Computed properties of Ca2Zn3O5 (R3m)

This crystal was built from Mg2Zn3O5 (R3m; itself made from ZnO by substitution) by replacing Mg by Ca.

The geometry is from PBEsol (VASP, 520 eV cutoff) under symmetry constraints. Single-point runs followed with LAK (VASP). Values from the machine-learned potential MACE-MPA-0 follow a separate relaxation.

Computing times, on virtual CPUs of a shared Intel Xeon server
Method | k-points | One run
PBEsol (VASP) | 8×8×8 | 2.5 min on 2 CPUs
LAK (VASP) | 8×8×8 | 15 min on 6 CPUs
MACE-MPA-0 | n/a | under 1 s on 1 CPU
One run is the wall time to compute the 10-atom cell from scratch, at fixed geometry with those k-points, plus any analysis of its bands, orbitals and charges, which differs between methods.

The crystal is trigonal, R3m (No. 160, hexagonal axes), with a = 3.394 Å, c = 41.727 Å. Its sites are O 3a (0, 0, 0.3445), 3a (0, 0, 0.7529), 3a (0, 0, 0.1476), 3a (0, 0, 0.5560), 3a (0, 0, 0.9497); Ca 3a (0, 0, 0.3988), 3a (0, 0, 0.2018); Zn 3a (0, 0, 0.9967), 3a (0, 0, 0.7995), 3a (0, 0, 0.6026). Ca has 4 O at 2.14 to 2.26 Å; Zn has 4 O at 1.94 to 2.05 Å.

Property | Method and value
Band gap (eV) | PBEsol gives 1.25, LAK gives 1.88
Formation energy (eV/atom) | PBEsol gives −1.954, MACE-MPA-0 gives −2.032
Volume per atom (Å³) | PBEsol gives 13.88, MACE-MPA-0 gives 14.63
Bulk modulus (GPa) | MACE-MPA-0 gives 94
Harmonic-mean electron mass (m_e) | PBEsol gives 0.243
Harmonic-mean hole mass (m_e) | PBEsol gives 0.99

In PBEsol the gap is direct; the valence edge is mainly O p and Zn d; the conduction edge is mainly Zn s and O s.

At 0 K, MACE-MPA-0 finds no imaginary vibration in a supercell of 40 atoms.